Crystal record: La4BiSb (Cmmm)

La4BiSb was modelled from La4BiSb (I4mm; itself made from La2Bi by substitution) by rearranging the Sb and Bi atoms into a pattern of space group Cmmm.

The DFT code relaxed the cell in PBE, with the DFT code's soft PAW datasets, plane waves to 420 eV, Gaussian smearing of 0.1 eV. That geometry also served for r2SCAN+SOC. A copy was also relaxed with the machine-learned potential SevenNet-l3i5.

Computing times, on virtual CPUs of a shared Intel Xeon (Granite Rapids) server
Method | k-points | One run
PBE | 5×5×5 | 3.7 min on 1 CPU
r2SCAN+SOC | 5×5×5 | 9.6 min on 4 CPUs
SevenNet-l3i5 | n/a | under 1 s on 1 CPU
One run is the wall time to compute the 12-atom cell from scratch, at fixed geometry with those k-points, plus any analysis of its bands, orbitals and charges, which differs between methods.

The density of states is a broadened average over interpolated bands, and can be 20% or more from the value at the Fermi level itself. The k-mesh alone can make changes of about 3% in the density of states, so its trend here is hardly resolved.

The crystal is orthorhombic, Cmmm (No. 65), with a = 6.642 Å, b = 18.340 Å, c = 6.642 Å. Its sites are Sb 4i (0, 0.1394, 0); Bi 4j (0, 0.3635, 1/2); La 8o (0.240, 0, 0.239), 4i (0, 0.3210, 0), 4j (0, 0.1780, 1/2).

Property | Method and value
Formation energy (eV/atom) | PBE gives −0.831, SevenNet-l3i5 gives −0.840
Volume per atom (Å³) | PBE gives 33.71, SevenNet-l3i5 gives 33.77
Bulk modulus (GPa) | SevenNet-l3i5 gives 51
Density of states within 0.4 eV of E_F (states/eV per atom) | PBE gives 1.18, r2SCAN+SOC gives 1.04

It has no band gap in PBE, and the states at the Fermi level are mainly La d.

At 0 K, SevenNet-l3i5 finds no imaginary vibration in a supercell of 48 atoms.